Relaxed structures: Hf2Ta

In Hf2Ta, every Ta atom was replaced by V or Nb. Each began in the structure of Hf2Ta, and the atoms and the lattice relaxed within its symmetry.

Hf2Ta (P-3m1), unstable to distortion according to a learned potential, relaxed in PBE (GPAW):
{"group": "P-3m1", "cell": {"a": 3.104, "c": 15.203}, "sites": [["Hf", "2d", "1/3", "2/3", 0.4141], ["Hf", "2d", "1/3", "2/3", 0.7573], ["Ta", "2d", "1/3", "2/3", 0.0798]]}

Hf2V (P-3m1), held on the lattice of Hf2Ta, relaxed in PBE (GPAW):
{"group": "P-3m1", "cell": {"a": 3.104, "c": 15.202}, "sites": [["Hf", "2d", "1/3", "2/3", 0.4071], ["Hf", "2d", "1/3", "2/3", 0.7831], ["V", "2d", "1/3", "2/3", 0.058]]}
